Relaxed structures: Ti3S4Te2

In Ti3S4Te2, a fraction x of the Ti atoms was replaced by Sn. Every composition used one cell of 9 atoms with 3 of these sites, and the atoms and the lattice relaxed.

Ti3S4Te2 (C2/m), relaxed in rVV10 (our DFT code):
{"group": "C2/m", "cell": {"a": 15.017, "b": 3.507, "c": 8.567, "beta": 109.61}, "sites": [["S", "4i", 0.0514, 0.5, 0.306], ["S", "4i", 0.2109, 0, 0.6402], ["Te", "4i", 0.1414, 0, 0.9964], ["Ti", "2b", 0, 0.5, 0], ["Ti", "4i", 0.1692, 0, 0.3486]]}

Ti3S4Te2 (C2/m), relaxed in LDA (VASP):
{"group": "C2/m", "cell": {"a": 14.255, "b": 3.397, "c": 8.28, "beta": 109.45}, "sites": [["S", "4i", 0.0473, 0.5, 0.3071], ["S", "4i", 0.2068, 0, 0.642], ["Te", "4i", 0.1456, 0, 0.996], ["Ti", "2b", 0, 0.5, 0], ["Ti", "4i", 0.1698, 0, 0.3459]]}

Ti3S4Te2 (C2/m), relaxed in vdW-DF3-opt1 (Quantum ESPRESSO):
{"group": "C2/m", "cell": {"a": 14.604, "b": 3.444, "c": 8.444, "beta": 109.84}, "sites": [["S", "4i", 0.0492, 0.5, 0.3057], ["S", "4i", 0.2082, 0, 0.6397], ["Te", "4i", 0.1439, 0, 0.9975], ["Ti", "2b", 0, 0.5, 0], ["Ti", "4i", 0.1699, 0, 0.3462]]}

Ti3S4Te2 (C2/m), relaxed in optB88-vdW (SIESTA):
{"group": "C2/m", "cell": {"a": 14.924, "b": 3.494, "c": 8.513, "beta": 109.71}, "sites": [["S", "4i", 0.0508, 0.5, 0.3073], ["S", "4i", 0.2109, 0, 0.6407], ["Te", "4i", 0.1414, 0, 0.997], ["Ti", "2b", 0, 0.5, 0], ["Ti", "4i", 0.1691, 0, 0.3481]]}

Ti2SnS4Te2 (Cm), relaxed in LDA (VASP):
{"group": "Cm", "cell": {"a": 14.069, "b": 3.509, "c": 8.637, "beta": 107.06}, "sites": [["S", "2a", 0.0333, 0.5, 0.2836], ["S", "2a", 0.2111, 0, 0.6488], ["S", "2a", 0.3107, 0.5, 0.3848], ["S", "2a", 0.4568, 0, 0.7007], ["Sn", "2a", 0.1696, 0, 0.3415], ["Te", "2a", 0.1412, 0, 0.9927], ["Te", "2a", 0.35, 0.5, 0.9981], ["Ti", "2a", 0.3361, 0.5, 0.6655], ["Ti", "2a", 0.4913, 0, 0.9842]]}

Ti2SnS4Te2 (Cm), relaxed in vdW-DF3-opt1 (Quantum ESPRESSO):
{"group": "Cm", "cell": {"a": 14.367, "b": 3.558, "c": 8.743, "beta": 107.45}, "sites": [["S", "2a", 0.035, 0.5, 0.2855], ["S", "2a", 0.2124, 0, 0.6473], ["S", "2a", 0.3096, 0.5, 0.3846], ["S", "2a", 0.4556, 0, 0.7018], ["Sn", "2a", 0.1693, 0, 0.3404], ["Te", "2a", 0.1399, 0, 0.9937], ["Te", "2a", 0.3515, 0.5, 0.9979], ["Ti", "2a", 0.3354, 0.5, 0.6632], ["Ti", "2a", 0.4913, 0, 0.9855]]}

Ti2SnS4Te2 (Cm), relaxed in r2SCAN+D3(BJ) (our DFT code):
{"group": "Cm", "cell": {"a": 14.756, "b": 3.56, "c": 8.851, "beta": 108.79}, "sites": [["S", "2a", 0.0491, 0.5, 0.2959], ["S", "2a", 0.1949, 0, 0.6159], ["S", "2a", 0.2874, 0.5, 0.3588], ["S", "2a", 0.4578, 0, 0.7114], ["Sn", "2a", 0.3287, 0.5, 0.6622], ["Te", "2a", 0.1447, 0, 0.0034], ["Te", "2a", 0.362, 0.5, 0.0043], ["Ti", "2a", 0.0079, 0.5, 0.0124], ["Ti", "2a", 0.1675, 0, 0.3356]]}

Ti2SnS4Te2 (Cm), relaxed in HSE06+D3(BJ) (our DFT code):
{"group": "Cm", "cell": {"a": 14.067, "b": 3.496, "c": 8.597, "beta": 106.85}, "sites": [["S", "2a", 0.0359, 0.5, 0.2911], ["S", "2a", 0.2091, 0, 0.6451], ["S", "2a", 0.3091, 0.5, 0.3808], ["S", "2a", 0.457, 0, 0.6997], ["Sn", "2a", 0.1699, 0, 0.3394], ["Te", "2a", 0.1419, 0, 0.994], ["Te", "2a", 0.3503, 0.5, 0.9979], ["Ti", "2a", 0.3345, 0.5, 0.6644], ["Ti", "2a", 0.4922, 0, 0.9876]]}

Ti2SnS4Te2 (Cm), relaxed in optB88-vdW (SIESTA):
{"group": "Cm", "cell": {"a": 14.611, "b": 3.624, "c": 8.8, "beta": 107.19}, "sites": [["S", "2a", 0.0333, 0.5, 0.2874], ["S", "2a", 0.216, 0, 0.65], ["S", "2a", 0.31, 0.5, 0.3834], ["S", "2a", 0.4558, 0, 0.702], ["Sn", "2a", 0.1671, 0, 0.3411], ["Te", "2a", 0.1376, 0, 0.9942], ["Te", "2a", 0.3531, 0.5, 0.9982], ["Ti", "2a", 0.3364, 0.5, 0.6575], ["Ti", "2a", 0.4906, 0, 0.9863]]}

TiSn2S4Te2 (Cm), relaxed in r2SCAN+D3(BJ) (our DFT code):
{"group": "Cm", "cell": {"a": 15.196, "b": 3.685, "c": 8.881, "beta": 106.88}, "sites": [["S", "2a", 0.0551, 0.5, 0.3107], ["S", "2a", 0.2037, 0, 0.6313], ["S", "2a", 0.2799, 0.5, 0.3613], ["S", "2a", 0.4517, 0, 0.6804], ["Sn", "2a", 0.0046, 0.5, 0.9886], ["Sn", "2a", 0.3297, 0.5, 0.6537], ["Te", "2a", 0.1514, 0, 0.0204], ["Te", "2a", 0.3614, 0.5, 0.9983], ["Ti", "2a", 0.1626, 0, 0.3553]]}

TiSn2S4Te2 (Cm), relaxed in HSE06+D3(BJ) (our DFT code):
{"group": "Cm", "cell": {"a": 14.515, "b": 3.629, "c": 8.647, "beta": 104.84}, "sites": [["S", "2a", 0.0503, 0.5, 0.3143], ["S", "2a", 0.199, 0, 0.6349], ["S", "2a", 0.2828, 0.5, 0.3594], ["S", "2a", 0.4555, 0, 0.675], ["Sn", "2a", 0.0057, 0.5, 0.9838], ["Sn", "2a", 0.329, 0.5, 0.6548], ["Te", "2a", 0.1581, 0, 0.0204], ["Te", "2a", 0.3586, 0.5, 0.0025], ["Ti", "2a", 0.161, 0, 0.355]]}

Sn3S4Te2 (C2/m), relaxed in r2SCAN+D3(BJ) (our DFT code):
{"group": "C2/m", "cell": {"a": 15.021, "b": 3.807, "c": 8.989, "beta": 107.24}, "sites": [["S", "4i", 0.05, 0.5, 0.3059], ["S", "4i", 0.202, 0, 0.6276], ["Sn", "2b", 0, 0.5, 0], ["Sn", "4i", 0.1725, 0, 0.3352], ["Te", "4i", 0.1438, 0, 0.0002]]}

Sn3S4Te2 (C2/m), relaxed in HSE06+D3(BJ) (our DFT code):
{"group": "C2/m", "cell": {"a": 14.401, "b": 3.78, "c": 8.723, "beta": 105.38}, "sites": [["S", "4i", 0.0462, 0.5, 0.3085], ["S", "4i", 0.1986, 0, 0.63], ["Sn", "2b", 0, 0.5, 0], ["Sn", "4i", 0.1721, 0, 0.3345], ["Te", "4i", 0.1468, 0, 0.9969]]}

Sn3S4Te2 (C2/m), relaxed in optB88-vdW (SIESTA):
{"group": "C2/m", "cell": {"a": 14.574, "b": 3.891, "c": 8.988, "beta": 103.67}, "sites": [["S", "4i", 0.0467, 0.5, 0.3107], ["S", "4i", 0.1938, 0, 0.629], ["Sn", "2b", 0, 0.5, 0], ["Sn", "4i", 0.1744, 0, 0.3345], ["Te", "4i", 0.1518, 0, 0.9931]]}
